Tetragonal TiIr2 from first principles

TiIr2 was modelled from TaCo2 (I41/amd) by replacing Ta by Ti, then replacing Co by Ir.

Method
VASP relaxed the cell in PBEsol, with PBE PAW potentials (Ti_sv, Ir), a 450 eV cutoff, Gaussian smearing of 0.1 eV. That geometry also served for TASK (VASP). A copy was also relaxed with the machine-learned potential SevenNet-l3i5 and r2SCAN (VASP).

Computing times, on virtual CPUs of a shared Intel Xeon server
Method | k-points | One run
PBEsol (VASP) | 9×9×9 | 2.6 min on 6 CPUs
TASK (VASP) | 9×9×9 | 19 min on 12 CPUs
r2SCAN (VASP) | 9×9×9 | 3.6 min on 16 CPUs
SevenNet-l3i5 | n/a | 1.5 s on 1 CPU
One run is the wall time to compute the 12-atom cell from scratch, at fixed geometry with those k-points, plus any analysis of its bands, orbitals and charges, which differs between methods.

TASK is a meta-GGA for band gaps, whose exchange depends strongly on the kinetic energy density, with LDA correlation. The density of states is a broadened average over interpolated bands, and can be 20% or more from the value at the Fermi level itself.

Structure
The crystal is tetragonal (I41/amd). Its primitive cell in POSCAR format:
TiIr2
1.0
0 -3.8092 0
-3.8092 0 0
1.9046 -1.9046 -11.8338
Ir Ti
8 4
Direct
0.75 0.25 0.4999
0 0.5 0.0001
0.5 0 0.9999
0.25 0.75 0.5001
0.4172 0.5828 0.1656
0.3328 0.1672 0.3344
0.1672 0.3328 0.6656
0.5828 0.4172 0.8344
0.9218 0.0782 0.1564
0.8282 0.6718 0.3436
0.6718 0.8282 0.6564
0.0782 0.9218 0.8436

Properties
Formation energy (eV/atom): PBEsol gives −0.796, SevenNet-l3i5 gives −0.738, r2SCAN gives −0.866
Volume per atom (Å³): PBEsol gives 14.31, SevenNet-l3i5 gives 14.83, r2SCAN gives 14.58
Bulk modulus (GPa): SevenNet-l3i5 gives 258
Density of states within 0.4 eV of E_F (states/eV per atom): PBEsol gives 0.65, TASK gives 0.59, r2SCAN gives 0.63

It has no band gap in PBEsol, and the states at the Fermi level are mainly Ir d.

Stability
At 0 K, SevenNet-l3i5 finds no imaginary vibration in a supercell of 48 atoms.